Relaxed structures: Zr3Ir2NiZnAl2

Films of Zr3Ir2NiZnAl2 with (010) faces were cut to different thicknesses. Each has the bulk's composition, and bare surfaces. Indices refer to the conventional cell of the ordered crystal (Amm2). On the hexagonal axes of the simpler crystal in which Al and Zn aren't told apart, (010) is of the type {10-10}. The in-plane lattice was held at the bulk's, and all atoms relaxed.

Zr3Ir2NiZnAl2 (Amm2), relaxed in r2SCAN:
{"group": "Amm2", "cell": {"a": 3.367, "b": 12.362, "c": 7.211}, "sites": [["Al", "4e", 0.5, 0.1236, 0.2829], ["Ir", "4e", 0.5, 0.1699, 0.9134], ["Ni", "2a", 0, 0, 0.4051], ["Zn", "2b", 0.5, 0, 0.6628], ["Zr", "2a", 0, 0, 0.0009], ["Zr", "4d", 0, 0.1975, 0.612]]}

Zr3Ir2NiZnAl2 (Amm2), relaxed in PBEsol:
{"group": "Amm2", "cell": {"a": 3.337, "b": 12.304, "c": 7.173}, "sites": [["Al", "4d", 0, 0.1247, 0.2819], ["Ir", "4d", 0, 0.1697, 0.9131], ["Ni", "2b", 0.5, 0, 0.4054], ["Zn", "2a", 0, 0, 0.665], ["Zr", "2b", 0.5, 0, 0.0023], ["Zr", "4e", 0.5, 0.1963, 0.6114]]}

The (010) surface of Zr3Ir2NiZnAl2 (Amm2), 6.1 Å film, relaxed in r2SCAN:
9
Lattice="7.218 0.0004 0 -0.0002 3.3598 0 0 0 17.8291" pbc="T T F"
Zr 6.321 0 6.655
Ir 4.308 1.68 6.912
Al 1.632 1.68 7.424
Ni 0.586 0 8.915
Zr 3.626 0 8.915
Zn 6.016 1.68 8.915
Al 1.632 1.68 10.405
Ir 4.308 1.68 10.917
Zr 6.321 0 11.174

The (010) surface of Zr3Ir2NiZnAl2 (Amm2), 6.1 Å film, relaxed in PBEsol:
9
Lattice="7.1727 0.0004 0 -0.0002 3.3373 0 0 0 17.8291" pbc="T T F"
Zr 6.278 0 6.67
Ir 4.275 1.669 6.921
Al 1.628 1.669 7.41
Ni 0.589 0 8.915
Zr 3.608 0 8.915
Zn 5.974 1.669 8.915
Al 1.628 1.669 10.419
Ir 4.275 1.669 10.908
Zr 6.278 0 11.159

The (010) surface of Zr3Ir2NiZnAl2 (Amm2), 12.2 Å film, relaxed in r2SCAN:
18
Lattice="7.218 0.0004 0 -0.0002 3.3598 0 0 0 23.9296" pbc="T T F"
Zr 6.361 0 6.652
Ir 4.307 1.68 6.875
Al 1.624 1.68 7.245
Zr 3.606 0 8.838
Ni 0.654 0 8.851
Zn 6.039 1.68 8.962
Al 1.558 1.68 10.389
Ir 4.213 1.68 10.964
Zr 6.389 0 11.338
Zr 2.78 0 12.591
Ir 0.604 1.68 12.965
Al 5.167 1.68 13.541
Zn 2.43 1.68 14.968
Ni 4.263 0 15.078
Zr 7.215 0 15.092
Al 5.233 1.68 16.685
Ir 0.698 1.68 17.054
Zr 2.752 0 17.277

The (010) surface of Zr3Ir2NiZnAl2 (Amm2), 12.2 Å film, relaxed in PBEsol:
18
Lattice="7.1727 0.0004 0 -0.0002 3.3373 0 0 0 23.9296" pbc="T T F"
Zr 6.311 0 6.686
Ir 4.272 1.669 6.905
Al 1.622 1.669 7.244
Ni 0.655 0 8.863
Zr 3.581 0 8.861
Zn 5.992 1.669 8.972
Al 1.555 1.669 10.408
Ir 4.191 1.669 10.973
Zr 6.355 0 11.325
Zr 2.769 0 12.605
Ir 0.605 1.669 12.957
Al 5.141 1.669 13.521
Zn 2.406 1.669 14.958
Ni 4.241 0 15.066
Zr 7.167 0 15.069
Al 5.208 1.669 16.685
Ir 0.686 1.669 17.025
Zr 2.725 0 17.244

The (010) surface of Zr3Ir2NiZnAl2 (Amm2), 18.3 Å film, relaxed in r2SCAN:
27
Lattice="7.218 0.0004 0 -0.0002 3.3598 0 0 0 30.0302" pbc="T T F"
Zr 6.363 0 6.613
Ir 4.312 1.68 6.835
Al 1.628 1.68 7.225
Ni 0.657 0 8.81
Zr 3.617 0 8.801
Zn 6.042 1.68 8.923
Al 1.572 1.68 10.344
Ir 4.218 1.68 10.932
Zr 6.396 0 11.298
Zr 2.784 0 12.576
Ir 0.615 1.68 12.922
Al 5.159 1.68 13.483
Ni 4.284 0 15.015
Zr 7.2 0 15.015
Zn 2.43 1.68 15.015
Al 5.159 1.68 16.547
Ir 0.615 1.68 17.108
Zr 2.784 0 17.454
Zr 6.396 0 18.732
Ir 4.218 1.68 19.099
Al 1.572 1.68 19.686
Zn 6.042 1.68 21.107
Ni 0.657 0 21.22
Zr 3.617 0 21.229
Al 1.628 1.68 22.805
Ir 4.312 1.68 23.195
Zr 6.363 0 23.417

The (010) surface of Zr3Ir2NiZnAl2 (Amm2), 18.3 Å film, relaxed in PBEsol:
27
Lattice="7.1727 0.0004 0 -0.0002 3.3373 0 0 0 30.0302" pbc="T T F"
Zr 6.313 0 6.664
Ir 4.277 1.669 6.881
Al 1.626 1.669 7.236
Ni 0.658 0 8.838
Zr 3.59 0 8.841
Zn 5.995 1.669 8.951
Al 1.568 1.669 10.381
Ir 4.196 1.669 10.955
Zr 6.363 0 11.304
Zr 2.77 0 12.605
Ir 0.615 1.669 12.932
Al 5.134 1.669 13.48
Ni 4.253 0 15.015
Zr 7.149 0 15.015
Zn 2.399 1.669 15.015
Al 5.134 1.669 16.55
Ir 0.615 1.669 17.098
Zr 2.77 0 17.425
Zr 6.363 0 18.726
Ir 4.196 1.669 19.075
Al 1.568 1.669 19.649
Zn 5.995 1.669 21.079
Ni 0.658 0 21.193
Zr 3.59 0 21.189
Al 1.626 1.669 22.795
Ir 4.277 1.669 23.149
Zr 6.313 0 23.366
